Relaxed structures: RbLaSi4

In RbLaSi4, every Rb atom was replaced by Na, K or Cs. Each began in the structure of RbLaSi4, and the atoms and the lattice relaxed within its symmetry.

CsLaSi4 (Pmmm), held on the lattice of RbLaSi4, relaxed in PBEsol (GPAW):
{"group": "Pmmm", "cell": {"a": 3.919, "b": 4.405, "c": 9.031}, "sites": [["Cs", "1d", 0.5, 0, 0.5], ["La", "1a", 0, 0, 0], ["Si", "2r", 0, 0.5, 0.2673], ["Si", "2t", 0.5, 0.5, 0.1285]]}
